Relaxed structures: In3SbBi2

The amount of Ge in In3SbBi2 was varied, by putting it in place of one In atom (next to 1 Bi and 3 Sb) in cells of 24 and 12 atoms. In each cell the atoms and the lattice relaxed.

Ge substituting for In (next to 1 Bi and 3 Sb) in In3SbBi2 (P3m1), 8.33% Ge, relaxed in PBEsol (VASP):
{"group": "P3m1", "cell": {"a": 9.401, "c": 11.461}, "sites": [["Bi", "1a", 0, 0, 0.7615], ["Bi", "1b", "1/3", "2/3", 0.4011], ["Bi", "3d", 0.0052, 0.5026, 0.7521], ["Bi", "3d", 0.3331, 0.1665, 0.4187], ["Ge", "1a", 0, 0, 0.0052], ["In", "1b", "1/3", "2/3", 0.6544], ["In", "1c", "2/3", "1/3", 0.3312], ["In", "3d", 0.1633, 0.3265, 0.3267], ["In", "3d", 0.3346, 0.1673, 0.6724], ["In", "3d", 0.5003, 0.0007, 0.005], ["Sb", "1c", "2/3", "1/3", 0.0839], ["Sb", "3d", 0.1619, 0.3239, 0.0793]]}

Ge substituting for In (next to 1 Bi and 3 Sb) in In3SbBi2 (P3m1), 16.7% Ge, relaxed in PBEsol (VASP):
12
Lattice="4.7213 0 0 -2.3606 4.0887 0 0 0 22.4648" pbc="T T T"
Ge 0 0 0.144
Sb 0 2.726 0.696
In 0 2.726 3.539
Bi 2.361 1.363 4.516
In 2.361 1.363 7.424
Bi 0 0 8.397
In 0 0 11.305
Sb 0 2.726 12.179
In 0 2.726 15.009
Bi 2.361 1.363 15.989
In 2.361 1.363 18.889
Bi 0 0 19.852
